Relaxed structures: WSCl4

Hydrostatic pressure was applied to WSCl4. The atoms and the lattice relaxed at each pressure.

WSCl4 (P-1), relaxed in r2SCAN+D3(BJ):
{"group": "P-1", "cell": {"a": 6.067, "b": 6.922, "c": 8.2, "alpha": 76.01, "beta": 68.71, "gamma": 85.84}, "sites": [["Cl", "2i", 0.0791, 0.2327, 0.029], ["Cl", "2i", 0.1214, 0.157, 0.5805], ["Cl", "2i", 0.2492, 0.6556, 0.6042], ["Cl", "2i", 0.4496, 0.0476, 0.2141], ["S", "2i", 0.3105, 0.5337, 0.2036], ["W", "2i", 0.139, 0.2584, 0.2822]]}

WSCl4 (P-1), relaxed in rVV10:
{"group": "P-1", "cell": {"a": 6.027, "b": 6.905, "c": 8.149, "alpha": 76.43, "beta": 68.86, "gamma": 85.78}, "sites": [["Cl", "2i", 0.0771, 0.2333, 0.0225], ["Cl", "2i", 0.1231, 0.1572, 0.5844], ["Cl", "2i", 0.2563, 0.6531, 0.6023], ["Cl", "2i", 0.4557, 0.0433, 0.2111], ["S", "2i", 0.3133, 0.5362, 0.203], ["W", "2i", 0.1385, 0.2575, 0.281]]}

WSCl4 (P-1), relaxed in HSE06+D3(BJ):
{"group": "P-1", "cell": {"a": 6.002, "b": 6.826, "c": 8.142, "alpha": 75.9, "beta": 68.68, "gamma": 85.97}, "sites": [["Cl", "2i", 0.0785, 0.2331, 0.0277], ["Cl", "2i", 0.1208, 0.155, 0.582], ["Cl", "2i", 0.2515, 0.6543, 0.6036], ["Cl", "2i", 0.4515, 0.0461, 0.214], ["S", "2i", 0.3114, 0.535, 0.2038], ["W", "2i", 0.1383, 0.2576, 0.2819]]}

WSCl4 (P-1), at 0.5 GPa, relaxed in r2SCAN+D3(BJ):
{"group": "P-1", "cell": {"a": 5.988, "b": 6.821, "c": 8.1, "alpha": 76.08, "beta": 68.65, "gamma": 86.17}, "sites": [["Cl", "2i", 0.0791, 0.2341, 0.0241], ["Cl", "2i", 0.1204, 0.1549, 0.5842], ["Cl", "2i", 0.2545, 0.6547, 0.6028], ["Cl", "2i", 0.4541, 0.0464, 0.2118], ["S", "2i", 0.3125, 0.5367, 0.2035], ["W", "2i", 0.1378, 0.2572, 0.2815]]}

WSCl4 (P-1), at 0.5 GPa, relaxed in rVV10:
{"group": "P-1", "cell": {"a": 5.964, "b": 6.822, "c": 8.075, "alpha": 76.45, "beta": 68.8, "gamma": 86.14}, "sites": [["Cl", "2i", 0.0773, 0.2347, 0.0187], ["Cl", "2i", 0.1225, 0.1558, 0.5872], ["Cl", "2i", 0.2604, 0.6526, 0.6011], ["Cl", "2i", 0.4593, 0.0431, 0.2093], ["S", "2i", 0.315, 0.5394, 0.2029], ["W", "2i", 0.1376, 0.2568, 0.2804]]}

WSCl4 (P-1), at 0.5 GPa, relaxed in HSE06+D3(BJ):
{"group": "P-1", "cell": {"a": 5.93, "b": 6.736, "c": 8.049, "alpha": 76.0, "beta": 68.62, "gamma": 86.3}, "sites": [["Cl", "2i", 0.0785, 0.2347, 0.023], ["Cl", "2i", 0.12, 0.1531, 0.5853], ["Cl", "2i", 0.2562, 0.6536, 0.602], ["Cl", "2i", 0.4554, 0.0452, 0.2117], ["S", "2i", 0.3132, 0.5376, 0.2038], ["W", "2i", 0.1372, 0.2565, 0.2811]]}

WSCl4 (P-1), at 1 GPa, relaxed in r2SCAN+D3(BJ):
{"group": "P-1", "cell": {"a": 5.928, "b": 6.747, "c": 8.027, "alpha": 76.13, "beta": 68.6, "gamma": 86.42}, "sites": [["Cl", "2i", 0.0791, 0.2353, 0.0204], ["Cl", "2i", 0.1198, 0.1536, 0.5868], ["Cl", "2i", 0.2585, 0.6539, 0.6017], ["Cl", "2i", 0.4576, 0.0458, 0.2101], ["S", "2i", 0.3139, 0.5392, 0.2033], ["W", "2i", 0.137, 0.2565, 0.281]]}

WSCl4 (P-1), at 1 GPa, relaxed in rVV10:
{"group": "P-1", "cell": {"a": 5.915, "b": 6.757, "c": 8.017, "alpha": 76.47, "beta": 68.77, "gamma": 86.42}, "sites": [["Cl", "2i", 0.0775, 0.2359, 0.0157], ["Cl", "2i", 0.122, 0.1549, 0.5893], ["Cl", "2i", 0.2636, 0.6522, 0.6002], ["Cl", "2i", 0.4623, 0.0432, 0.2079], ["S", "2i", 0.3163, 0.5421, 0.2027], ["W", "2i", 0.137, 0.2565, 0.2799]]}

WSCl4 (P-1), at 1 GPa, relaxed in HSE06+D3(BJ):
{"group": "P-1", "cell": {"a": 5.875, "b": 6.666, "c": 7.98, "alpha": 76.03, "beta": 68.53, "gamma": 86.58}, "sites": [["Cl", "2i", 0.0789, 0.236, 0.0193], ["Cl", "2i", 0.1188, 0.1514, 0.5882], ["Cl", "2i", 0.2602, 0.6532, 0.6007], ["Cl", "2i", 0.4589, 0.045, 0.21], ["S", "2i", 0.3143, 0.5399, 0.2039], ["W", "2i", 0.1362, 0.2555, 0.2806]]}

WSCl4 (P-1), at 1.5 GPa, relaxed in r2SCAN+D3(BJ):
{"group": "P-1", "cell": {"a": 5.88, "b": 6.688, "c": 7.968, "alpha": 76.17, "beta": 68.57, "gamma": 86.64}, "sites": [["Cl", "2i", 0.0791, 0.2364, 0.0175], ["Cl", "2i", 0.1195, 0.1527, 0.5889], ["Cl", "2i", 0.2616, 0.6534, 0.6007], ["Cl", "2i", 0.4604, 0.0456, 0.2087], ["S", "2i", 0.3151, 0.5414, 0.2032], ["W", "2i", 0.1363, 0.256, 0.2805]]}

WSCl4 (P-1), at 1.5 GPa, relaxed in rVV10:
{"group": "P-1", "cell": {"a": 5.874, "b": 6.704, "c": 7.968, "alpha": 76.49, "beta": 68.74, "gamma": 86.66}, "sites": [["Cl", "2i", 0.0776, 0.237, 0.0132], ["Cl", "2i", 0.1217, 0.1542, 0.591], ["Cl", "2i", 0.2662, 0.6518, 0.5993], ["Cl", "2i", 0.4648, 0.0433, 0.2067], ["S", "2i", 0.3174, 0.5443, 0.2026], ["W", "2i", 0.1365, 0.2562, 0.2795]]}

WSCl4 (P-1), at 1.5 GPa, relaxed in HSE06+D3(BJ):
{"group": "P-1", "cell": {"a": 5.83, "b": 6.612, "c": 7.921, "alpha": 76.09, "beta": 68.5, "gamma": 86.8}, "sites": [["Cl", "2i", 0.079, 0.2372, 0.0163], ["Cl", "2i", 0.1185, 0.1507, 0.5902], ["Cl", "2i", 0.2633, 0.6529, 0.5997], ["Cl", "2i", 0.4617, 0.045, 0.2086], ["S", "2i", 0.3154, 0.542, 0.2038], ["W", "2i", 0.1356, 0.2551, 0.2801]]}

WSCl4 (P-1), at 2 GPa, relaxed in r2SCAN+D3(BJ):
{"group": "P-1", "cell": {"a": 5.84, "b": 6.638, "c": 7.919, "alpha": 76.21, "beta": 68.55, "gamma": 86.82}, "sites": [["Cl", "2i", 0.0791, 0.2373, 0.0151], ["Cl", "2i", 0.1192, 0.1522, 0.5905], ["Cl", "2i", 0.2643, 0.653, 0.5999], ["Cl", "2i", 0.4628, 0.0455, 0.2076], ["S", "2i", 0.3161, 0.5433, 0.203], ["W", "2i", 0.1358, 0.2557, 0.28]]}

WSCl4 (P-1), at 2 GPa, relaxed in rVV10:
{"group": "P-1", "cell": {"a": 5.838, "b": 6.659, "c": 7.926, "alpha": 76.51, "beta": 68.71, "gamma": 86.86}, "sites": [["Cl", "2i", 0.0777, 0.2379, 0.0111], ["Cl", "2i", 0.1215, 0.1537, 0.5924], ["Cl", "2i", 0.2685, 0.6517, 0.5986], ["Cl", "2i", 0.4669, 0.0435, 0.2057], ["S", "2i", 0.3184, 0.5462, 0.2025], ["W", "2i", 0.136, 0.256, 0.2791]]}

WSCl4 (P-1), at 2 GPa, relaxed in HSE06+D3(BJ):
{"group": "P-1", "cell": {"a": 5.791, "b": 6.566, "c": 7.871, "alpha": 76.15, "beta": 68.47, "gamma": 86.98}, "sites": [["Cl", "2i", 0.0792, 0.2381, 0.0138], ["Cl", "2i", 0.1183, 0.1503, 0.5918], ["Cl", "2i", 0.2658, 0.6526, 0.5988], ["Cl", "2i", 0.4641, 0.0451, 0.2074], ["S", "2i", 0.3164, 0.544, 0.2037], ["W", "2i", 0.1352, 0.2549, 0.2796]]}
